Relaxed structures: Ti7Sn4

In Ti7Sn4, one Sn atom in 12 (10-fold site) was replaced by Ga, Cd or Bi. All runs used one cell of 33 atoms, in which the atoms and the lattice relaxed.

Ti7Sn4 (C2/m), relaxed in r2SCAN:
{"group": "C2/m", "cell": {"a": 9.875, "b": 5.7, "c": 8.101, "beta": 113.99}, "sites": [["Sn", "4i", 0.1216, 0, 0.3647], ["Sn", "4i", 0.1679, 0.5, 0.0035], ["Ti", "2a", 0, 0, 0], ["Ti", "4i", 0.1042, 0.5, 0.3227], ["Ti", "8j", 0.1406, 0.2552, 0.6771]]}

Ti7Sn4 (C2/m), relaxed in PBEsol:
{"group": "C2/m", "cell": {"a": 9.762, "b": 5.633, "c": 8.055, "beta": 113.85}, "sites": [["Sn", "4i", 0.122, 0, 0.3653], ["Sn", "4i", 0.1681, 0.5, 0.004], ["Ti", "2a", 0, 0, 0], ["Ti", "4i", 0.1033, 0.5, 0.3214], ["Ti", "8j", 0.1406, 0.2559, 0.6782]]}

Ti7Sn4 (C2/m), relaxed in r2SCAN+D3(BJ):
{"group": "C2/m", "cell": {"a": 9.804, "b": 5.658, "c": 8.057, "beta": 113.94}, "sites": [["Sn", "4i", 0.1217, 0, 0.3648], ["Sn", "4i", 0.1679, 0.5, 0.0036], ["Ti", "2a", 0, 0, 0], ["Ti", "4i", 0.104, 0.5, 0.3222], ["Ti", "8j", 0.1407, 0.2551, 0.6776]]}

Ti7Sn4 (C2/m), relaxed in HSE06:
{"group": "C2/m", "cell": {"a": 9.87, "b": 5.694, "c": 8.046, "beta": 114.18}, "sites": [["Sn", "4i", 0.1209, 0, 0.3624], ["Sn", "4i", 0.1681, 0.5, 0.0039], ["Ti", "2a", 0, 0, 0], ["Ti", "4i", 0.1058, 0.5, 0.3264], ["Ti", "8j", 0.1393, 0.2549, 0.6732]]}

Ti7Sn4 (C2/m), relaxed in HISS:
{"group": "C2/m", "cell": {"a": 9.838, "b": 5.676, "c": 8.021, "beta": 114.15}, "sites": [["Sn", "4i", 0.1209, 0, 0.362], ["Sn", "4i", 0.168, 0.5, 0.0036], ["Ti", "2a", 0, 0, 0], ["Ti", "4i", 0.1062, 0.5, 0.3262], ["Ti", "8j", 0.1396, 0.254, 0.6734]]}

Ga substituting for Sn (10-fold site) in Ti7Sn4 (C2/m), 1 in 12, relaxed in r2SCAN:
33
Lattice="2.8398 1.6395 7.3569 0.0027 -9.8486 0.0014 8.5277 -4.9267 -0.0014" pbc="T T T"
Sn 2.843 -8.222 0.016
Sn 0.015 -3.275 0.029
Sn 5.672 -3.278 0.014
Ti 5.695 -9.845 0.141
Ti 7.102 -12.234 2.378
Ti 2.913 -9.883 2.377
Ti 8.462 -9.875 2.409
Ti 1.396 -7.369 2.376
Ti 4.33 -7.433 2.378
Ti 7.053 -7.435 2.409
Ti 5.687 -4.958 2.374
Ti 1.444 -2.449 2.411
Ti 4.269 -2.387 2.376
Ga 5.684 -9.852 2.715
Sn 2.848 -4.927 2.667
Sn 8.528 -4.922 2.666
Sn 2.832 -8.202 4.668
Sn 5.684 -3.298 4.666
Sn 8.535 -8.206 4.758
Ti 7.098 -10.677 4.924
Ti 5.677 -8.215 4.924
Ti 4.25 -0.83 4.919
Ti 9.92 -10.687 4.968
Ti 4.301 -5.778 4.965
Ti 7.078 -5.766 4.968
Ti 9.983 -5.754 4.97
Ti 2.855 -3.252 4.972
Ti 8.518 -3.238 4.963
Ti 11.358 -13.128 7.343
Sn 5.673 -9.858 7.322
Sn 2.845 -4.919 7.331
Sn 8.534 -4.929 7.329
Ti 5.683 -3.3 7.343

Ga substituting for Sn (10-fold site) in Ti7Sn4 (C2/m), 1 in 12, relaxed in PBEsol:
33
Lattice="2.8076 1.621 7.3298 0.0006 -9.7278 0.0002 8.4242 -4.8644 -0.0002" pbc="T T T"
Sn 2.807 -8.121 0.019
Sn 0.015 -3.234 0.03
Sn 5.603 -3.237 0.018
Ti 5.625 -9.723 0.132
Ti 7.017 -12.081 2.359
Ti 2.876 -9.765 2.36
Ti 8.357 -9.755 2.388
Ti 1.371 -7.276 2.357
Ti 4.279 -7.339 2.359
Ti 6.964 -7.341 2.388
Ti 5.617 -4.904 2.356
Ti 1.432 -2.416 2.388
Ti 4.214 -2.355 2.36
Ga 5.613 -9.73 2.703
Sn 2.812 -4.866 2.663
Sn 8.425 -4.86 2.663
Sn 2.797 -8.1 4.645
Sn 5.616 -3.256 4.645
Sn 8.433 -8.102 4.731
Ti 7.017 -10.546 4.916
Ti 5.609 -8.106 4.916
Ti 4.198 -0.819 4.915
Ti 9.795 -10.556 4.962
Ti 4.252 -5.706 4.959
Ti 6.989 -5.696 4.962
Ti 9.868 -5.684 4.964
Ti 2.821 -3.204 4.964
Ti 8.417 -3.193 4.958
Ti 11.222 -12.964 7.316
Sn 5.607 -9.734 7.293
Sn 2.81 -4.857 7.301
Sn 8.431 -4.867 7.3
Ti 5.617 -3.256 7.316

Ga substituting for Sn (10-fold site) in Ti7Sn4 (C2/m), 1 in 12, relaxed in r2SCAN+D3(BJ):
33
Lattice="2.818 1.627 7.3205 0.003 -9.7749 0.0018 8.4638 -4.89 -0.0018" pbc="T T T"
Sn 2.823 -8.161 0.016
Sn 0.015 -3.25 0.029
Sn 5.63 -3.253 0.014
Ti 5.652 -9.772 0.14
Ti 7.05 -12.142 2.362
Ti 2.892 -9.81 2.362
Ti 8.398 -9.801 2.393
Ti 4.298 -7.377 2.362
Ti 7 -7.38 2.393
Ti 1.386 -7.315 2.359
Ti 5.644 -4.92 2.357
Ti 1.433 -2.431 2.395
Ti 4.237 -2.369 2.36
Ga 5.641 -9.779 2.702
Sn 2.826 -4.89 2.654
Sn 8.464 -4.886 2.652
Sn 2.811 -8.141 4.644
Sn 5.641 -3.273 4.642
Sn 8.471 -8.145 4.734
Ti 7.045 -10.597 4.905
Ti 9.845 -10.608 4.947
Ti 5.634 -8.154 4.905
Ti 4.269 -5.734 4.944
Ti 7.025 -5.723 4.947
Ti 9.907 -5.711 4.949
Ti 8.454 -3.215 4.942
Ti 4.217 -0.824 4.901
Ti 2.833 -3.227 4.951
Ti 11.273 -13.031 7.306
Sn 5.63 -9.785 7.287
Sn 2.824 -4.882 7.294
Sn 8.47 -4.892 7.293
Ti 5.64 -3.275 7.306

Ga substituting for Sn (10-fold site) in Ti7Sn4 (C2/m), 1 in 12, relaxed in HSE06:
33
Lattice="2.8411 1.6403 7.2963 0.0001 -9.8442 0.0005 8.5253 -4.9222 -0.0005" pbc="T T T"
Sn 2.839 -8.213 0.02
Sn 8.535 -8.198 0.031
Sn 5.674 -3.279 0.019
Ti 5.69 -9.841 0.131
Ti 7.103 -12.231 2.387
Ti 2.899 -9.881 2.386
Ti 8.466 -9.87 2.42
Ti 1.393 -7.368 2.385
Ti 4.327 -7.422 2.387
Ti 7.052 -7.422 2.42
Ti 5.683 -4.954 2.384
Ti 1.44 -2.45 2.413
Ti 4.26 -2.393 2.386
Sn 2.844 -4.925 2.631
Sn 8.524 -4.919 2.631
Ga 5.679 -9.847 2.678
Sn 2.835 -8.198 4.644
Sn 5.685 -3.29 4.643
Sn 8.533 -8.199 4.732
Ti 7.099 -10.668 4.859
Ti 9.916 -10.679 4.899
Ti 5.678 -8.207 4.859
Ti 4.301 -5.773 4.893
Ti 7.077 -5.761 4.899
Ti 9.983 -5.747 4.898
Ti 2.857 -3.248 4.898
Ti 8.518 -3.234 4.892
Ti 4.252 -0.826 4.856
Ti 11.354 -13.116 7.284
Sn 5.674 -9.85 7.259
Sn 2.843 -4.914 7.265
Sn 8.533 -4.926 7.265
Ti 5.685 -3.297 7.284

Cd substituting for Sn (10-fold site) in Ti7Sn4 (C2/m), 1 in 12, relaxed in r2SCAN:
33
Lattice="2.849 1.6449 7.3825 0.0026 -9.8812 0.0016 8.5561 -4.9428 -0.0016" pbc="T T T"
Sn 2.865 -8.244 0.028
Sn 8.549 -8.241 0.023
Sn 5.702 -3.281 0.026
Ti 7.162 -12.346 2.402
Ti 2.849 -9.911 2.402
Ti 8.565 -9.908 2.396
Ti 1.404 -7.398 2.388
Ti 4.301 -7.389 2.402
Ti 7.113 -7.394 2.396
Ti 5.704 -4.969 2.387
Ti 1.448 -2.458 2.384
Ti 4.25 -2.462 2.4
Cd 5.705 -9.883 2.677
Sn 2.853 -4.94 2.686
Sn 8.557 -4.944 2.684
Sn 2.86 -8.241 4.698
Sn 8.548 -8.242 4.699
Sn 5.702 -3.287 4.696
Ti 7.158 -10.726 4.985
Ti 9.953 -10.735 4.986
Ti 5.701 -8.203 4.985
Ti 4.308 -5.778 4.997
Ti 7.091 -5.779 4.986
Ti 10.01 -5.788 4.987
Ti 2.847 -3.26 4.988
Ti 8.56 -3.264 4.995
Ti 4.247 -0.842 4.99
Ti 11.384 -13.165 7.379
Sn 5.714 -9.878 7.358
Ti 8.572 -8.228 7.379
Sn 8.553 -4.955 7.359
Sn 2.841 -4.938 7.361
Ti 5.703 -3.324 7.379

Cd substituting for Sn (10-fold site) in Ti7Sn4 (C2/m), 1 in 12, relaxed in PBEsol:
33
Lattice="2.8166 1.6262 7.3533 0.0012 -9.7618 0.0006 8.4534 -4.8819 -0.0006" pbc="T T T"
Sn 2.826 -8.143 0.03
Sn 8.451 -8.138 0.024
Sn 5.632 -3.244 0.029
Ti 7.076 -12.192 2.381
Ti 2.816 -9.795 2.38
Ti 8.459 -9.79 2.374
Ti 1.38 -7.305 2.371
Ti 4.252 -7.301 2.381
Ti 7.024 -7.304 2.374
Ti 5.635 -4.916 2.37
Ti 1.435 -2.426 2.366
Ti 4.197 -2.427 2.38
Cd 5.637 -9.762 2.674
Sn 2.818 -4.88 2.681
Sn 8.454 -4.883 2.681
Sn 2.823 -8.139 4.674
Sn 8.448 -8.139 4.675
Sn 5.635 -3.249 4.673
Ti 7.076 -10.597 4.973
Ti 9.828 -10.604 4.978
Ti 5.633 -8.099 4.973
Ti 4.26 -5.711 4.987
Ti 7.004 -5.712 4.978
Ti 9.897 -5.718 4.978
Ti 2.816 -3.213 4.979
Ti 8.456 -3.219 4.986
Ti 4.198 -0.831 4.979
Sn 5.646 -9.757 7.326
Sn 2.807 -4.877 7.328
Sn 8.452 -4.894 7.328
Ti 11.254 -13.006 7.35
Ti 8.467 -8.128 7.35
Ti 5.636 -3.275 7.35

Cd substituting for Sn (10-fold site) in Ti7Sn4 (C2/m), 1 in 12, relaxed in r2SCAN+D3(BJ):
33
Lattice="2.8272 1.6323 7.3458 0.0028 -9.8072 0.0019 8.4918 -4.9061 -0.0019" pbc="T T T"
Sn 2.842 -8.183 0.028
Sn 8.487 -8.179 0.022
Sn 5.658 -3.257 0.026
Ti 7.108 -12.253 2.386
Ti 2.828 -9.837 2.385
Ti 8.499 -9.833 2.379
Ti 1.393 -7.343 2.373
Ti 4.269 -7.336 2.386
Ti 7.06 -7.34 2.379
Ti 5.661 -4.933 2.371
Ti 1.438 -2.439 2.369
Ti 4.219 -2.443 2.383
Cd 5.662 -9.809 2.665
Sn 2.831 -4.903 2.673
Sn 8.493 -4.907 2.672
Sn 2.838 -8.179 4.674
Sn 8.484 -8.18 4.676
Sn 5.66 -3.264 4.672
Ti 9.878 -10.654 4.966
Ti 7.103 -10.645 4.964
Ti 5.659 -8.144 4.964
Ti 4.275 -5.735 4.976
Ti 7.038 -5.736 4.966
Ti 9.934 -5.745 4.967
Ti 2.826 -3.236 4.968
Ti 8.495 -3.24 4.974
Ti 4.216 -0.835 4.969
Ti 11.301 -13.068 7.342
Sn 5.671 -9.804 7.322
Sn 11.311 -9.807 7.322
Ti 8.506 -8.167 7.344
Sn 8.489 -4.918 7.322
Ti 5.659 -3.296 7.342

Cd substituting for Sn (10-fold site) in Ti7Sn4 (C2/m), 1 in 12, relaxed in HSE06:
33
Lattice="2.8509 1.646 7.3153 0.0014 -9.8835 0.0011 8.5587 -4.943 -0.0011" pbc="T T T"
Sn 5.706 -13.158 0.034
Sn 2.871 -8.248 0.034
Sn 8.542 -8.247 0.029
Ti 7.169 -12.352 2.42
Ti 2.843 -9.918 2.419
Ti 8.574 -9.914 2.412
Ti 1.406 -7.401 2.397
Ti 4.301 -7.384 2.42
Ti 7.115 -7.386 2.412
Ti 5.705 -4.967 2.396
Ti 1.445 -2.461 2.388
Ti 4.244 -2.464 2.418
Cd 5.706 -9.885 2.63
Sn 2.854 -4.94 2.645
Sn 8.56 -4.943 2.644
Sn 2.866 -8.244 4.673
Sn 8.547 -8.244 4.669
Sn 5.705 -3.281 4.672
Ti 7.165 -10.729 4.906
Ti 9.959 -10.741 4.904
Ti 5.704 -8.199 4.906
Ti 4.315 -5.774 4.916
Ti 7.091 -5.774 4.904
Ti 10.012 -5.793 4.905
Ti 2.844 -3.259 4.906
Ti 8.569 -3.261 4.915
Ti 4.244 -0.844 4.916
Sn 5.718 -9.878 7.286
Ti 8.574 -8.229 7.299
Sn 8.557 -4.955 7.288
Sn 2.841 -4.938 7.289
Ti 5.703 -3.328 7.313
Ti 11.382 -3.283 7.312

Bi substituting for Sn (10-fold site) in Ti7Sn4 (C2/m), 1 in 12, relaxed in r2SCAN:
33
Lattice="2.8503 1.6456 7.4253 0.0011 -9.8803 0.001 8.556 -4.9411 -0.001" pbc="T T T"
Sn 2.855 -8.223 0.029
Sn 8.545 -8.241 0.025
Ti 2.851 -4.936 0.005
Sn 5.714 -3.297 0.028
Ti 0.003 -0.003 0.005
Ti 7.182 -12.359 2.388
Ti 2.821 -9.918 2.39
Ti 8.588 -9.925 2.377
Ti 1.404 -7.397 2.389
Ti 4.297 -7.362 2.388
Ti 7.108 -7.362 2.377
Ti 5.705 -4.967 2.388
Ti 1.45 -2.456 2.381
Ti 4.23 -2.479 2.389
Bi 5.705 -9.881 2.713
Sn 2.851 -4.94 2.717
Sn 8.556 -4.942 2.716
Sn 2.86 -8.238 4.714
Sn 8.547 -8.24 4.683
Sn 5.704 -3.286 4.713
Ti 9.948 -10.722 5.03
Ti 4.307 -5.781 5.034
Ti 7.098 -5.786 5.03
Ti 10.011 -5.786 5.03
Ti 2.848 -3.258 5.031
Ti 8.556 -3.261 5.033
Ti 7.17 -10.726 5.071
Ti 5.706 -8.189 5.071
Ti 4.24 -0.846 5.073
Sn 5.705 -9.881 7.412
Ti 8.551 -8.238 7.384
Sn 2.852 -4.945 7.396
Sn 8.552 -4.939 7.395

Bi substituting for Sn (10-fold site) in Ti7Sn4 (C2/m), 1 in 12, relaxed in PBEsol:
33
Lattice="2.8197 1.628 7.3866 0.0003 -9.7697 0.0003 8.4606 -4.8851 -0.0003" pbc="T T T"
Sn 2.822 -8.132 0.032
Sn 8.45 -8.148 0.029
Ti 2.82 -4.879 0.005
Sn 5.65 -3.26 0.032
Ti 0.004 -0.003 0.005
Ti 7.105 -12.217 2.368
Ti 2.791 -9.812 2.371
Ti 8.49 -9.819 2.36
Ti 1.382 -7.311 2.37
Ti 4.254 -7.279 2.368
Ti 7.023 -7.278 2.36
Ti 5.641 -4.918 2.37
Ti 1.44 -2.425 2.363
Ti 4.179 -2.447 2.37
Bi 5.641 -9.769 2.703
Sn 2.819 -4.884 2.706
Sn 8.461 -4.886 2.706
Sn 2.827 -8.145 4.686
Sn 8.453 -8.146 4.658
Sn 5.641 -3.249 4.685
Ti 7.095 -10.608 5.047
Ti 9.834 -10.604 5.012
Ti 5.642 -8.091 5.047
Ti 4.264 -5.717 5.013
Ti 7.015 -5.721 5.012
Ti 9.904 -5.723 5.011
Ti 2.817 -3.216 5.012
Ti 8.462 -3.218 5.013
Ti 4.189 -0.838 5.049
Ti 8.455 -8.145 7.348
Sn 5.642 -9.769 7.367
Sn 2.821 -4.889 7.354
Sn 8.458 -4.882 7.354

Bi substituting for Sn (10-fold site) in Ti7Sn4 (C2/m), 1 in 12, relaxed in r2SCAN+D3(BJ):
33
Lattice="2.8305 1.6342 7.3857 0.0005 -9.8083 0.0005 8.494 -4.9046 -0.0005" pbc="T T T"
Sn 2.834 -8.163 0.029
Sn 8.483 -8.181 0.026
Ti 2.83 -4.9 0.005
Sn 5.673 -3.273 0.029
Ti 0.003 -0.003 0.005
Ti 7.129 -12.268 2.372
Ti 8.524 -9.852 2.362
Ti 2.802 -9.845 2.374
Ti 1.393 -7.343 2.373
Ti 4.266 -7.31 2.372
Ti 7.056 -7.31 2.362
Ti 5.663 -4.931 2.373
Ti 4.2 -2.46 2.374
Ti 1.44 -2.438 2.366
Bi 5.663 -9.808 2.698
Sn 2.831 -4.904 2.703
Sn 8.494 -4.906 2.702
Sn 2.839 -8.178 4.689
Sn 8.486 -8.179 4.659
Sn 5.663 -3.262 4.688
Ti 7.118 -10.647 5.045
Ti 9.876 -10.643 5.007
Ti 5.665 -8.13 5.045
Ti 4.276 -5.738 5.009
Ti 7.047 -5.743 5.007
Ti 9.939 -5.743 5.007
Ti 2.828 -3.234 5.007
Ti 8.494 -3.237 5.009
Ti 4.211 -0.839 5.048
Ti 8.49 -8.176 7.345
Sn 5.664 -9.808 7.372
Sn 2.832 -4.908 7.356
Sn 8.49 -4.902 7.355

Bi substituting for Sn (10-fold site) in Ti7Sn4 (C2/m), 1 in 12, relaxed in HSE06:
33
Lattice="2.8415 1.6406 7.3801 0.0029 -9.8567 0.0018 8.5347 -4.9308 -0.0018" pbc="T T T"
Sn 2.854 -8.202 0.029
Sn 8.514 -8.229 0.025
Ti 2.842 -4.932 0.001
Ti 8.53 -4.933 -0.001
Sn 5.705 -3.287 0.027
Ti 7.171 -12.339 2.39
Ti 2.808 -9.893 2.394
Ti 8.575 -9.903 2.38
Ti 1.413 -7.384 2.391
Ti 4.283 -7.337 2.39
Ti 7.095 -7.339 2.38
Ti 5.692 -4.944 2.389
Ti 1.436 -2.457 2.386
Ti 4.217 -2.481 2.392
Bi 5.691 -9.859 2.697
Sn 2.846 -4.927 2.684
Sn 8.536 -4.932 2.682
Sn 2.862 -8.225 4.695
Sn 8.515 -8.229 4.669
Sn 5.688 -3.269 4.693
Ti 7.152 -10.703 5.036
Ti 9.929 -10.696 4.974
Ti 5.69 -8.171 5.036
Ti 4.293 -5.766 4.979
Ti 7.084 -5.77 4.974
Ti 9.979 -5.773 4.976
Ti 2.839 -3.257 4.978
Ti 8.533 -3.259 4.977
Ti 4.223 -0.848 5.039
Ti 8.539 -8.215 7.348
Sn 2.846 -4.935 7.349
Sn 8.53 -4.928 7.347
Sn 5.69 -9.86 7.373

Bi substituting for Sn (10-fold site) in Ti7Sn4 (C2/m), 1 in 12, relaxed in HISS:
33
Lattice="2.8395 1.6394 7.362 -0.0023 -9.8248 -0.0017 8.5097 -4.9104 0.0017" pbc="T T T"
Sn 5.691 -13.089 0.023
Sn 2.853 -8.173 0.023
Sn 8.471 -8.207 0.029
Sn 2.834 -1.638 0.004
Ti 7.146 -12.305 2.376
Ti 2.791 -9.857 2.387
Ti 8.556 -9.87 2.378
Ti 1.421 -7.368 2.378
Ti 4.26 -7.306 2.376
Ti 7.073 -7.302 2.378
Ti 5.675 -4.907 2.38
Ti 1.411 -2.46 2.38
Ti 4.204 -2.477 2.389
Bi 5.668 -9.825 2.697
Sn 2.839 -4.908 2.672
Sn 8.515 -4.909 2.673
Sn 2.86 -8.197 4.678
Sn 8.485 -8.199 4.66
Sn 5.676 -3.247 4.68
Ti 7.125 -10.656 5.034
Ti 9.91 -10.645 4.959
Ti 5.678 -8.148 5.034
Ti 4.285 -5.747 4.96
Ti 7.079 -5.742 4.959
Ti 9.95 -5.745 4.965
Ti 2.833 -3.247 4.963
Ti 8.511 -3.238 4.962
Ti 4.215 -0.841 5.05
Ti 8.543 -8.166 7.331
Sn 2.845 -4.916 7.327
Sn 8.511 -4.9 7.329
Ti 5.661 -3.293 7.359
Ti 11.324 -3.273 7.361
